Relaxed structures from a DFT study of interstitial N in HfZrO4 (Cmmm)

They can include metastable forms and reference structures, such as a clean host or a free molecule. Learned potentials proposed many of the starting structures, and made any amorphous part.

A periodic cell (Hf24NO96Zr24, charge +2, atomic moments summing to 0.8 μB), relaxed in r2SCAN:
145
Lattice="-13.71 0 0 -6.855 -6.8707 9.7154 -6.855 6.8707 9.7154" pbc="T T T"
Hf -13.719 -0.014 0.021
Zr -10.295 0.007 1.617
Zr -3.467 0.015 1.617
O -15.811 -0.043 3.213
Hf -13.722 -0.007 3.22
O -11.634 -0.026 3.239
O -8.936 0.029 3.229
O -4.797 0.028 3.251
Hf -6.872 0.113 3.26
O -10.184 -2.15 4.8
O -6.897 -1.348 4.797
Zr -10.28 -0.009 4.849
O -13.727 1.33 4.828
O -10.26 2.094 4.84
O -3.427 2.115 4.849
Zr -13.741 -3.431 4.865
Zr -6.725 -3.446 4.939
O -17.131 -2.114 4.854
O -13.72 -1.32 4.85
Zr -3.428 0.004 4.855
O -6.863 1.329 4.897
Zr -6.864 3.415 4.87
O -12.344 -3.424 6.441
O -8.168 -3.443 6.45
Hf -13.718 0.041 6.424
O -15.063 3.456 6.422
Hf -10.251 -3.462 6.454
Hf -17.098 -3.423 6.486
O -15.044 -3.413 6.477
O -5.492 -3.43 6.495
O -15.798 -0.003 6.473
O -11.635 -0.007 6.463
O -8.941 -0.023 6.474
Hf -6.866 -0.037 6.491
O -4.782 -0.014 6.48
Hf -17.137 3.439 6.465
O -12.377 3.416 6.478
Hf -10.293 3.406 6.472
O -8.19 3.433 6.482
O -5.495 3.432 6.472
O -13.73 -5.504 8.045
Zr -13.794 3.454 8.045
O -6.884 -5.545 8.126
O -17.128 -4.76 8.078
O -10.264 -4.762 8.082
Zr -13.682 -3.425 8.086
Zr -6.894 -3.437 8.137
O -17.123 -2.11 8.097
O -10.277 -2.128 8.072
O -13.716 -1.306 8.068
O -6.873 -1.337 8.099
Zr -17.146 0.005 8.102
Zr -10.282 -0.018 8.09
O -13.757 1.334 8.078
O -6.858 1.307 8.085
O -17.068 2.122 8.102
O -10.235 2.087 8.089
Zr -6.808 3.427 8.079
O -10.239 4.747 8.078
O -17.091 4.753 8.097
O -6.858 5.541 8.112
O -13.742 5.586 8.108
O -12.269 3.433 9.52
Hf -13.732 -0.053 9.607
O -15.8 -6.838 9.714
O -11.658 -6.838 9.697
Hf -13.739 -6.74 9.663
O -19.227 -3.454 9.7
Hf -17.14 -3.454 9.706
O -15.045 -3.401 9.698
O -12.367 -3.402 9.704
Hf -10.286 -3.439 9.705
O -8.21 -3.429 9.728
O -18.494 -0.021 9.709
O -11.67 0.049 9.71
O -8.959 -0.014 9.722
Hf -6.87 -0.005 9.717
O -19.161 3.445 9.701
Hf -17.036 3.443 9.721
Hf -10.181 3.412 9.671
O -8.151 3.447 9.719
O -8.956 6.83 9.739
O -18.489 6.86 9.714
O -15.789 0.029 9.75
O -14.938 3.52 9.785
Zr -13.259 3.789 11.179
O -20.576 -5.552 11.335
O -13.721 -5.47 11.33
O -17.126 -4.763 11.335
O -10.306 -4.759 11.327
Zr -20.554 -3.434 11.344
Zr -13.709 -3.373 11.332
O -17.195 -2.136 11.302
O -10.309 -2.111 11.322
O -20.571 -1.322 11.334
O -13.719 -1.227 11.327
Zr -10.322 -0.003 11.336
O -20.577 1.328 11.32
O -13.711 1.61 11.3
O -17.184 2.095 11.32
O -10.299 2.121 11.321
Zr -20.508 3.427 11.295
O -10.5 4.731 11.301
O -20.547 5.533 11.335
O -13.71 5.684 11.327
Zr -17.173 -0.041 11.352
O -17.075 4.744 11.365
N -14.744 1.744 12.202
O -14.897 3.046 12.615
O -21.914 -3.425 12.943
O -19.211 -3.447 12.939
Hf -10.282 -3.429 12.947
O -22.687 0.013 12.948
Hf -20.603 0.01 12.94
O -11.696 0.014 12.948
Hf -17.251 3.407 12.933
O -21.894 3.465 12.912
Hf -17.127 -3.427 12.951
O -15.05 -3.39 12.955
O -12.377 -3.404 12.956
O -15.873 -0.332 13.011
O -18.52 0.037 12.955
O -19.22 3.428 12.966
Hf -10.226 3.431 12.957
O -12.332 3.458 12.979
Hf -13.783 -0.12 13.083
Zr -20.536 -3.422 14.548
O -17.069 2.089 14.526
O -17.214 -2.152 14.602
O -10.302 -2.106 14.565
O -20.569 -1.315 14.554
O -13.711 -1.337 14.642
Zr -17.19 -0.05 14.586
Zr -10.325 0.001 14.571
O -20.594 1.335 14.563
O -13.712 1.316 14.61
O -10.288 2.125 14.569
O -22.67 0.002 16.172
Hf -20.592 -0.016 16.165
O -18.514 -0.006 16.213
O -15.811 -0.005 16.188
O -11.65 0.004 16.204
Hf -13.736 0.017 16.257
Zr -24.001 -0.004 17.804
Zr -17.144 -0.019 17.812

A periodic cell (Hf12NO48Zr12, charge -1), relaxed in r2SCAN:
73
Lattice="6.855 -6.8707 0 -6.855 -6.8707 0 0 0 -9.7154" pbc="T T T"
O -2.088 -7.65 -9.714
Hf -0.014 -6.841 -9.714
O 2.086 -6.83 -9.714
N -2.062 -6.149 -9.709
O 0.016 -12.389 -8.098
Zr -0.001 -10.275 -8.095
O 3.424 -8.96 -8.124
O 0.041 -8.162 -8.08
Zr 3.43 -6.851 -8.105
Zr -3.364 -6.848 -8.122
O 0.113 -5.514 -8.057
O 3.422 -4.735 -8.112
Zr 0.005 -3.423 -8.091
O 0.017 -1.3 -8.092
O -3.557 -8.992 -8.041
O -3.571 -4.7 -8.034
O -1.374 -10.279 -6.497
Hf 3.392 -10.256 -6.482
O 1.31 -10.247 -6.451
O 2.114 -6.859 -6.458
Hf -6.817 -6.841 -6.481
O -4.752 -6.826 -6.464
O -2.051 -6.841 -6.491
Hf 0.039 -6.842 -6.473
O 4.801 -6.844 -6.493
O -1.373 -3.414 -6.499
Hf 3.392 -3.42 -6.478
O 1.312 -3.423 -6.444
O -0.007 -12.387 -4.857
Zr -0.055 -10.272 -4.858
O -3.416 -8.96 -4.858
O 3.426 -8.939 -4.858
O -0.003 -8.166 -4.857
Zr -3.417 -6.834 -4.858
Zr 3.486 -6.84 -4.856
O 0.002 -5.518 -4.857
O -3.42 -4.717 -4.857
O 3.416 -4.747 -4.857
Zr -0.055 -3.409 -4.858
O -0.005 -1.293 -4.858
O 1.309 -10.244 -3.265
O 2.114 -6.861 -3.255
O 1.313 -3.419 -3.272
O -1.373 -10.277 -3.218
Hf 3.391 -10.256 -3.236
Hf -6.817 -6.841 -3.233
O -4.75 -6.829 -3.25
O -2.05 -6.84 -3.224
Hf 0.037 -6.842 -3.24
O 4.801 -6.846 -3.22
O -1.373 -3.415 -3.215
Hf 3.393 -3.419 -3.235
O -3.552 -8.992 -1.671
O 0.114 -5.513 -1.656
O -3.577 -4.7 -1.684
O 0.015 -12.389 -1.617
Zr -0.001 -10.275 -1.62
O 3.424 -8.959 -1.591
O 0.041 -8.162 -1.633
Zr -3.363 -6.843 -1.589
Zr 3.429 -6.85 -1.608
O 3.42 -4.734 -1.604
Zr 0.005 -3.423 -1.623
O 0.016 -1.3 -1.622
O -1.36 -10.277 0
O 1.325 -10.271 0
Hf -3.446 -10.24 0.001
Hf -6.828 -6.853 0
O -4.766 -6.869 0
O 4.789 -6.849 0.001
Hf -3.44 -3.49 -0.002
O -1.359 -3.45 0
O 1.328 -3.411 0.001

A periodic cell (Hf12NO48Zr12, charge +3), relaxed in HSE06:
73
Lattice="6.855 -6.8707 0 -6.855 -6.8707 0 0 0 -9.7154" pbc="T T T"
O -1.307 -10.333 -9.686
O 1.375 -10.328 -9.713
O -5.164 -6.747 -9.662
N -5.373 -5.845 -8.823
O 0.273 -12.606 -8.51
Zr 0.01 -10.123 -8.099
O -3.406 -8.902 -8.109
O 3.365 -8.922 -8.077
O -0.009 -8.169 -8.077
Zr 3.325 -6.809 -8.086
O -0.079 -5.571 -8.129
O -3.112 -4.688 -8.138
O 3.413 -4.731 -8.11
Zr 0.035 -3.52 -8.068
Zr -3.176 -6.802 -7.963
O 0.067 -1.384 -8.041
O 4.815 -6.847 -6.552
O -1.296 -10.364 -6.524
O 1.356 -10.401 -6.541
Hf -3.405 -10.279 -6.483
O -4.739 -6.837 -6.536
O 1.349 -3.478 -6.493
Hf -3.386 -3.405 -6.484
O -1.293 -3.39 -6.461
O -2.049 -6.874 -6.388
Hf 0.064 -6.828 -6.432
O 2.107 -6.828 -6.445
Hf 0.008 -0.205 -6.359
O 0.025 -12.47 -4.919
Zr 0.046 -10.368 -4.874
O -3.442 -8.951 -4.865
O 3.449 -8.962 -4.858
O 0.041 -8.257 -4.908
Zr -3.535 -6.841 -4.85
Zr 3.528 -6.848 -4.869
O -3.415 -4.758 -4.878
O 3.479 -4.746 -4.877
O -0.001 -5.588 -4.829
Zr 0.003 -3.514 -4.849
O 0.047 -1.372 -4.816
O -1.3 -10.362 -3.252
Hf -3.391 -10.288 -3.256
Hf 0.032 -7.016 -3.265
O -2.079 -6.896 -3.291
O 2.086 -6.858 -3.308
O 1.369 -3.532 -3.264
Hf 0.008 -13.653 -3.209
O 1.343 -10.428 -3.227
O 4.76 -6.851 -3.218
O -4.738 -6.781 -3.191
O -1.315 -3.509 -3.245
Hf -3.405 -3.425 -3.245
O 0.095 -1.471 -1.872
O 3.405 -8.934 -1.663
Zr -3.258 -6.838 -1.735
Zr 3.303 -6.81 -1.676
Zr 0.081 -3.576 -1.69
Zr -0.003 -10.469 -1.609
O -3.455 -8.921 -1.616
O -0.008 -8.279 -1.624
O -0.062 -5.626 -1.641
O -3.355 -4.751 -1.552
O 3.428 -4.733 -1.618
O -0.113 -12.567 -1.52
Hf -0.013 -6.924 -0.054
O -1.233 -2.934 -0.057
Hf -0.436 -0.698 -0.148
Hf -3.415 -10.261 -0.003
Hf 3.467 -10.191 -0.007
O -2.138 -6.909 -0.007
O 4.62 -6.902 -0.014
O 2.029 -6.841 -0.011
O 1.339 -3.451 -0.007

A periodic cell (Hf12NO48Zr12, charge +2, net moment 1 μB), relaxed in HSE06:
73
Lattice="6.855 -6.8707 0 -6.855 -6.8707 0 0 0 -9.7154" pbc="T T T"
Hf -3.423 -10.279 -9.714
O -1.31 -10.349 -9.698
Hf 3.468 -10.248 -9.708
O -5.023 -6.836 -9.711
N -5.179 -5.834 -8.801
O 0.386 -12.564 -8.428
Zr 0.024 -10.169 -8.118
O -3.393 -8.922 -8.106
O 3.382 -8.934 -8.085
O -0.011 -8.189 -8.088
Zr 3.326 -6.836 -8.087
O -0.041 -5.573 -8.117
O -3.067 -4.682 -8.079
O 3.406 -4.746 -8.107
Zr -0.01 -3.504 -8.098
O -0.03 -1.372 -8.104
Zr -3.278 -6.804 -7.99
O -1.297 -10.377 -6.536
O 1.363 -10.376 -6.533
Hf -3.414 -10.28 -6.489
O -4.749 -6.909 -6.465
O 2.09 -6.854 -6.452
Hf 0.032 -6.85 -6.451
O 4.799 -6.84 -6.547
Hf -3.376 -3.404 -6.476
O 1.347 -3.448 -6.501
O -2.073 -6.869 -6.424
O -1.286 -3.371 -6.445
Hf 0.015 -0.184 -6.421
O 0.008 -12.464 -4.935
Zr 0.033 -10.362 -4.888
O -3.407 -8.966 -4.856
O 0.005 -8.249 -4.894
Zr 3.5 -6.849 -4.874
O -3.415 -4.762 -4.872
O 3.451 -4.753 -4.875
Zr 0.027 -3.498 -4.854
O 3.456 -8.96 -4.843
Zr -3.485 -6.855 -4.843
O -0.003 -5.582 -4.846
O 0.019 -1.357 -4.84
Hf -0.003 -13.674 -3.258
O -1.303 -10.362 -3.256
Hf 0.013 -6.974 -3.258
O 2.078 -6.876 -3.295
O 1.366 -3.488 -3.254
O 1.341 -10.393 -3.246
Hf -3.396 -10.304 -3.248
O -2.094 -6.883 -3.241
O -4.76 -6.823 -3.216
O 4.752 -6.84 -3.231
O -1.316 -3.507 -3.249
Hf -3.403 -3.435 -3.238
O 0.004 -1.424 -1.795
Zr -3.337 -6.852 -1.693
Zr 3.315 -6.842 -1.669
Zr 0.046 -3.545 -1.658
O -0.076 -12.524 -1.558
Zr 0.013 -10.408 -1.621
O 3.431 -8.953 -1.644
O -3.448 -8.94 -1.614
O -0.025 -8.259 -1.629
O -0.027 -5.607 -1.639
O -3.412 -4.768 -1.569
O 3.418 -4.753 -1.616
Hf -0.32 -0.397 -0.158
O -1.285 -3.24 -0.056
O 1.36 -10.259 -0.013
O -2.142 -6.886 -0.003
Hf -0.031 -6.908 -0.041
O 2.031 -6.861 -0.015
O 4.64 -6.888 -0.011
O 1.339 -3.44 -0.004

A periodic cell (Hf12NO48Zr12, charge +1, net moment 2 μB), relaxed in HSE06:
73
Lattice="6.855 -6.8707 0 -6.855 -6.8707 0 0 0 -9.7154" pbc="T T T"
Hf -3.44 -10.289 -9.697
O -1.336 -10.273 -9.666
Hf 3.409 -10.271 -9.705
O 4.776 -6.892 -9.689
O -2.108 -6.831 -9.691
O 2.08 -6.846 -9.687
O -1.339 -3.386 -9.704
O 1.311 -3.401 -9.708
O 0.475 -12.236 -8.513
Zr -0.003 -10.002 -8.089
O -3.438 -8.958 -8.083
O 3.399 -8.959 -8.074
O -0.024 -8.064 -8.08
Zr -3.466 -6.857 -8.093
Zr 3.422 -6.859 -8.06
O -0.022 -5.489 -8.077
O -3.462 -4.751 -8.094
O 3.42 -4.754 -8.065
Zr -0.015 -3.439 -8.079
O -0.017 -1.301 -8.081
N -0.499 -12.312 -7.722
Hf -3.44 -10.275 -6.457
O 1.302 -10.277 -6.496
Hf 3.408 -10.29 -6.462
O -1.35 -10.162 -6.465
O -4.828 -6.895 -6.469
O -2.127 -6.842 -6.468
O 2.061 -6.832 -6.465
O 4.73 -6.996 -6.409
Hf -0.033 -6.79 -6.428
O -1.344 -3.391 -6.448
O 1.304 -3.379 -6.448
Hf -0.035 -0.266 -6.306
O -0.029 -12.446 -4.896
Zr -0.02 -10.317 -4.864
O 0 -8.195 -4.865
O -3.461 -4.76 -4.859
O 3.426 -4.759 -4.863
O -3.465 -8.964 -4.823
O 3.371 -8.98 -4.824
Zr -3.465 -6.861 -4.845
Zr 3.382 -6.872 -4.827
O -0.02 -5.545 -4.811
Zr -0.015 -3.492 -4.811
O -0.027 -1.38 -4.693
Hf -0.025 -13.618 -3.213
O -1.337 -10.322 -3.233
O 1.298 -10.324 -3.22
Hf 3.4 -10.315 -3.221
O -2.114 -6.869 -3.243
Hf -0.027 -6.943 -3.223
O 2.063 -6.872 -3.198
O -4.788 -6.827 -3.219
O 4.74 -6.824 -3.22
O -1.361 -3.483 -3.222
O 1.324 -3.478 -3.216
Hf 3.419 -3.443 -3.222
O -0.02 -1.364 -1.713
Zr -0.02 -10.303 -1.591
O -3.414 -8.978 -1.616
O 3.437 -8.963 -1.624
O -0.054 -8.187 -1.582
Zr -3.431 -6.869 -1.611
Zr 3.413 -6.862 -1.597
O -0.021 -5.54 -1.634
O -3.472 -4.759 -1.579
O 3.424 -4.759 -1.585
Zr -0.021 -3.482 -1.626
O -0.016 -12.429 -1.546
Hf -0.017 -0.23 -0.118
O 1.323 -10.122 -0.007
O -4.78 -6.977 -0.021
Hf -0.013 -6.782 -0.016

A periodic cell (Hf12NO48Zr12, net moment 1 μB), relaxed in HSE06:
73
Lattice="6.855 -6.8707 0 -6.855 -6.8707 0 0 0 -9.7154" pbc="T T T"
O 1.392 -10.3 -9.708
O -4.754 -6.935 -9.711
N -3.04 -4.968 -8.614
O 0.039 -12.449 -8.088
Zr 0.038 -10.341 -8.082
O -3.392 -9.054 -8.106
O 3.437 -9.001 -8.095
O 0.022 -8.236 -8.096
Zr -3.427 -6.995 -8.081
Zr 3.436 -6.843 -8.106
O -0.013 -5.576 -8.128
O 3.439 -4.794 -8.112
Zr 0 -3.471 -8.13
O -0.001 -1.367 -8.107
O -3.903 -4.985 -7.572
O -1.328 -10.354 -6.495
O -2.079 -6.914 -6.484
Hf 0.004 -6.908 -6.485
O 2.109 -6.899 -6.483
O 4.763 -6.92 -6.487
O -1.356 -3.453 -6.505
O 1.333 -3.46 -6.501
Hf 3.429 -3.452 -6.476
Hf 0.023 -0.06 -6.477
O 1.322 -10.188 -6.43
Hf 3.426 -10.147 -6.384
O -4.779 -7.118 -6.41
O 0.032 -12.432 -4.89
Zr -0.014 -10.323 -4.855
O -3.362 -9.002 -4.86
Zr -3.425 -6.883 -4.867
Zr 3.448 -6.835 -4.854
O 0.004 -5.56 -4.886
O -3.416 -4.764 -4.886
O 3.442 -4.772 -4.87
Zr 0 -3.461 -4.877
O 3.436 -8.956 -4.79
O -0.015 -8.212 -4.846
O -0.047 -1.363 -4.837
O 1.348 -10.362 -3.253
O -4.743 -6.877 -3.251
Hf 0.003 -6.874 -3.251
O 2.1 -6.825 -3.256
O 1.355 -3.461 -3.282
Hf -3.407 -10.29 -3.249
O -1.32 -10.331 -3.214
Hf -6.833 -6.875 -3.246
O -2.087 -6.874 -3.231
O 4.781 -6.821 -3.248
Hf -3.409 -3.522 -3.245
O -1.311 -3.496 -3.249
O 3.459 -8.933 -1.76
O 0.072 -8.233 -1.663
O 0.035 -1.343 -1.651
O 0.026 -12.434 -1.606
Zr 0.041 -10.333 -1.621
O -3.46 -8.999 -1.642
Zr -3.404 -6.86 -1.599
Zr 3.433 -6.826 -1.649
O -0.002 -5.562 -1.603
O -3.41 -4.75 -1.61
O 3.444 -4.766 -1.627
Zr 0.05 -3.451 -1.646
Hf 3.469 -10.08 -0.111
O -2.053 -7.125 -0.074
O -1.293 -3.318 -0.065
Hf -3.391 -10.307 -0.024
O -1.295 -10.334 -0.001
Hf -0.009 -6.936 -0.016
O 2.116 -6.938 -0.016
O 4.767 -6.918 -0.015
O 1.361 -3.475 -0.003
Hf 0.018 -0.043 -0.007

A periodic cell (Hf12NO48Zr12, charge -1), relaxed in HSE06:
73
Lattice="6.855 -6.8707 0 -6.855 -6.8707 0 0 0 -9.7154" pbc="T T T"
O -1.302 -10.324 -9.685
O -2.126 -6.881 -9.7
Hf -0.038 -6.9 -9.714
O 4.74 -6.912 -9.704
O -1.3 -3.493 -9.692
O 0.006 -12.441 -8.096
Zr 0.051 -10.33 -8.098
O -3.421 -8.986 -8.097
O 3.42 -9.016 -8.097
O -0.001 -8.23 -8.097
Zr -3.482 -6.9 -8.097
Zr 3.415 -6.906 -8.098
O 0.003 -5.568 -8.096
O -3.431 -4.809 -8.096
O 3.418 -4.789 -8.096
Zr 0.049 -3.471 -8.098
O 0.007 -1.361 -8.098
Hf -3.394 -10.32 -6.476
O -1.301 -10.322 -6.509
O 1.36 -10.329 -6.458
O -4.788 -6.899 -6.462
O -2.126 -6.882 -6.494
Hf -0.038 -6.9 -6.48
O 2.064 -6.9 -6.463
O 4.738 -6.913 -6.489
Hf 6.816 -6.9 -6.472
Hf -3.392 -3.483 -6.473
O -1.299 -3.492 -6.502
O 1.359 -3.463 -6.461
O -0.012 -12.435 -4.862
Zr -0.004 -10.317 -4.862
O 3.569 -9.039 -4.92
O -0.111 -8.235 -4.897
O -0.04 -5.572 -4.874
O 3.555 -4.755 -4.915
Zr 0.002 -3.466 -4.858
O -0.015 -1.359 -4.857
O -3.421 -9 -4.844
Zr -3.429 -6.894 -4.847
Zr 3.362 -6.899 -4.826
O -3.424 -4.792 -4.835
O -1.318 -10.334 -3.239
O 1.345 -10.299 -3.239
Hf 3.438 -10.26 -3.24
N 2.071 -7.58 -3.24
O -4.776 -6.895 -3.239
O -2.095 -6.911 -3.239
Hf 0.022 -6.903 -3.24
O 4.757 -6.874 -3.238
Hf 6.83 -6.889 -3.239
O 2.106 -6.085 -3.237
O -1.315 -3.472 -3.239
O 1.345 -3.458 -3.239
Hf 3.442 -3.501 -3.239
Zr 3.364 -6.898 -1.65
O -0.011 -12.434 -1.617
Zr -0.004 -10.317 -1.616
O -3.419 -9 -1.633
O 3.57 -9.038 -1.559
O -0.112 -8.235 -1.581
Zr -3.428 -6.892 -1.631
O -0.042 -5.572 -1.604
O -3.424 -4.79 -1.644
O 3.554 -4.754 -1.564
Zr 0.001 -3.467 -1.619
O -0.015 -1.359 -1.621
Hf -3.393 -10.321 -0.002
O 1.36 -10.327 -0.021
O -4.788 -6.898 -0.017
O 2.062 -6.901 -0.015
Hf 6.817 -6.899 -0.006
Hf -3.393 -3.483 -0.003
O 1.36 -3.463 -0.018

A periodic cell (Hf12NO48Zr12, charge -3), relaxed in HSE06:
73
Lattice="6.855 -6.8707 0 -6.855 -6.8707 0 0 0 -9.7154" pbc="T T T"
O 1.3 -10.419 -9.654
O -4.77 -6.876 -9.706
O 2.075 -6.891 -9.667
O 1.307 -3.386 -9.652
O -0.06 -12.445 -8.098
Zr -0.093 -10.348 -8.097
O -3.428 -8.955 -8.097
O 3.472 -9.012 -8.098
O -0.035 -8.237 -8.098
Zr -3.367 -6.885 -8.097
Zr 3.412 -6.889 -8.098
O -0.045 -5.548 -8.097
O -3.419 -4.815 -8.097
O 3.482 -4.76 -8.098
Zr -0.088 -3.434 -8.098
O -0.048 -1.337 -8.098
O 1.301 -10.419 -6.542
Hf -3.44 -10.266 -6.465
O -4.771 -6.875 -6.489
O -2.096 -6.893 -6.466
Hf 0.02 -6.895 -6.475
O 2.075 -6.891 -6.528
Hf -3.445 -3.504 -6.466
O 1.307 -3.386 -6.545
Hf -0.004 -0.02 -6.464
O -1.341 -10.312 -6.435
O 4.769 -6.896 -6.44
O -1.34 -3.446 -6.433
O 3.14 -8.997 -5.038
O 3.194 -4.764 -5.021
O -0.048 -12.437 -4.855
O 0.015 -8.217 -4.87
O 0.011 -5.564 -4.882
O 0.027 -1.354 -4.865
Zr 0.104 -10.33 -4.845
O -3.409 -9.017 -4.822
Zr -3.508 -6.867 -4.807
Zr 3.478 -6.89 -4.766
O -3.393 -4.748 -4.835
Zr 0.102 -3.455 -4.85
O 1.394 -10.282 -3.24
O -1.245 -10.21 -3.24
Hf 3.609 -9.954 -3.241
N 4.564 -7.994 -3.24
O -4.802 -6.877 -3.24
O -2.113 -6.881 -3.24
Hf -0.036 -6.884 -3.241
Hf 6.403 -6.922 -3.24
O 2.014 -6.84 -3.24
O 4.552 -5.709 -3.24
Hf 3.574 -3.729 -3.242
O -1.231 -3.583 -3.24
O 1.397 -3.498 -3.24
O -3.408 -9.018 -1.659
Zr -3.509 -6.868 -1.675
Zr 3.479 -6.89 -1.715
O -0.048 -12.437 -1.625
Zr 0.104 -10.329 -1.637
O 0.015 -8.216 -1.61
O 0.011 -5.565 -1.598
O -3.393 -4.749 -1.646
Zr 0.1 -3.455 -1.631
O 0.026 -1.353 -1.616
O 3.196 -4.763 -1.459
O 3.14 -8.997 -1.441
Hf -3.44 -10.266 -0.015
O -1.34 -10.311 -0.046
O -2.096 -6.894 -0.014
Hf 0.02 -6.894 -0.005
O 4.769 -6.896 -0.041
Hf -3.445 -3.504 -0.015
O -1.34 -3.447 -0.047
Hf -0.004 -0.019 -0.016

A periodic cell (Hf12NO48Zr12, charge -2, net moment 1 μB), relaxed in HSE06:
73
Lattice="6.855 -6.8707 0 -6.855 -6.8707 0 0 0 -9.7154" pbc="T T T"
O 1.294 -10.389 -9.669
O -4.763 -6.875 -9.701
O 2.085 -6.895 -9.689
O 1.295 -3.409 -9.665
O -0.047 -12.435 -8.099
Zr -0.085 -10.336 -8.099
O -3.437 -8.963 -8.099
O 3.446 -9.017 -8.1
O -0.037 -8.225 -8.099
Zr -3.367 -6.892 -8.099
Zr 3.409 -6.895 -8.099
O -0.044 -5.551 -8.099
O -3.422 -4.813 -8.099
O 3.454 -4.768 -8.1
Zr -0.089 -3.44 -8.099
O -0.036 -1.343 -8.099
O 1.295 -10.389 -6.53
O -4.763 -6.875 -6.497
O -2.097 -6.892 -6.455
Hf 0.018 -6.887 -6.475
O 2.085 -6.895 -6.508
O 4.77 -6.9 -6.452
Hf -3.456 -3.502 -6.471
O 1.295 -3.409 -6.534
Hf 3.398 -3.412 -6.473
Hf 0.005 -0.018 -6.474
O -1.357 -10.314 -6.445
O -1.356 -3.448 -6.439
O 3.191 -9.015 -4.989
O 3.221 -4.77 -4.995
O -0.012 -12.426 -4.872
Zr 0.056 -10.321 -4.86
O 0.007 -8.214 -4.866
O -0.001 -5.555 -4.869
Zr 0.065 -3.442 -4.857
O 0.066 -1.348 -4.881
O -3.433 -9.024 -4.815
Zr -3.501 -6.89 -4.821
Zr 3.489 -6.897 -4.796
O -3.429 -4.761 -4.816
O -1.291 -10.255 -3.242
O 1.35 -10.302 -3.241
Hf 3.494 -10.098 -3.242
N 4.68 -7.879 -3.243
O -4.821 -6.883 -3.241
O -2.118 -6.888 -3.241
Hf -0.021 -6.881 -3.242
O 2.046 -6.874 -3.242
Hf 6.583 -6.888 -3.242
O 4.608 -5.848 -3.242
Hf 3.513 -3.678 -3.242
O -1.302 -3.474 -3.242
O 1.358 -3.496 -3.241
O -3.432 -9.024 -1.668
Zr -3.5 -6.89 -1.662
Zr 3.49 -6.897 -1.69
O -3.429 -4.761 -1.667
O -0.014 -12.426 -1.611
Zr 0.054 -10.321 -1.624
O 0.007 -8.214 -1.617
O -0.001 -5.555 -1.614
Zr 0.063 -3.442 -1.626
O 0.064 -1.347 -1.602
O 3.193 -9.016 -1.493
O 3.222 -4.77 -1.488
O -1.357 -10.313 -0.038
O -2.096 -6.892 -0.028
Hf 0.018 -6.887 -0.008
O 4.769 -6.9 -0.03
Hf -3.457 -3.503 -0.012
O -1.357 -3.449 -0.043
Hf 3.398 -3.411 -0.011
Hf 0.005 -0.018 -0.008

A periodic cell (Hf12NO48Zr12, charge +1), relaxed in HSE06:
73
Lattice="6.855 -6.8707 0 -6.855 -6.8707 0 0 0 -9.7154" pbc="T T T"
Hf -3.449 -10.271 -9.702
Hf 3.401 -10.264 -9.705
O -1.365 -10.201 -9.701
O 1.326 -10.162 -9.714
O -4.807 -6.912 -9.705
O 4.78 -6.894 -9.693
O -2.113 -6.839 -9.695
O 2.08 -6.839 -9.696
O -1.344 -3.397 -9.707
O 1.301 -3.404 -9.707
O 0.052 -12.211 -8.663
Zr -0.03 -10.072 -8.09
O -3.469 -8.945 -8.085
O 3.423 -8.945 -8.08
O -0.019 -8.099 -8.073
Zr -3.448 -6.851 -8.085
Zr 3.409 -6.849 -8.079
O -0.019 -5.517 -8.075
O -3.489 -4.741 -8.085
O 3.45 -4.739 -8.074
Zr -0.024 -3.479 -8.08
O -0.02 -1.321 -8.092
N -0.064 -12.182 -7.451
Hf -3.449 -10.257 -6.455
Hf 3.404 -10.267 -6.459
O 1.328 -10.195 -6.464
O -4.826 -6.887 -6.474
O 4.779 -6.897 -6.468
O -2.121 -6.841 -6.463
O 2.078 -6.837 -6.462
O -1.342 -3.381 -6.452
O 1.294 -3.373 -6.451
O -1.383 -10.129 -6.444
Hf -0.022 -6.841 -6.425
Hf -0.021 -0.338 -6.314
O -0.022 -12.457 -4.872
Zr -0.028 -10.343 -4.863
O -3.467 -4.747 -4.862
O 3.429 -4.746 -4.864
O 3.426 -8.953 -4.827
O -3.486 -8.95 -4.819
O -0.008 -8.21 -4.849
Zr -3.453 -6.847 -4.837
Zr 3.406 -6.847 -4.834
O -0.021 -5.566 -4.823
Zr -0.021 -3.515 -4.809
O -0.022 -1.411 -4.662
Hf -0.018 -13.628 -3.227
O -1.345 -10.322 -3.227
O 1.3 -10.321 -3.226
Hf 3.399 -10.297 -3.225
Hf -0.018 -6.952 -3.223
O -2.113 -6.865 -3.231
O 2.076 -6.861 -3.221
O -4.779 -6.814 -3.219
O 4.741 -6.816 -3.221
O -1.367 -3.519 -3.22
O 1.321 -3.521 -3.219
Hf 3.409 -3.427 -3.223
O -0.018 -1.412 -1.754
O -0.018 -12.456 -1.552
Zr -0.019 -10.33 -1.596
O -3.462 -8.958 -1.62
O 3.432 -8.954 -1.624
O -0.027 -8.206 -1.591
Zr -3.442 -6.851 -1.611
Zr 3.415 -6.849 -1.608
O -0.021 -5.57 -1.619
O -3.47 -4.747 -1.584
O 3.426 -4.749 -1.585
Zr -0.025 -3.519 -1.631
Hf -0.015 -0.312 -0.148
Hf -0.016 -6.835 -0.009
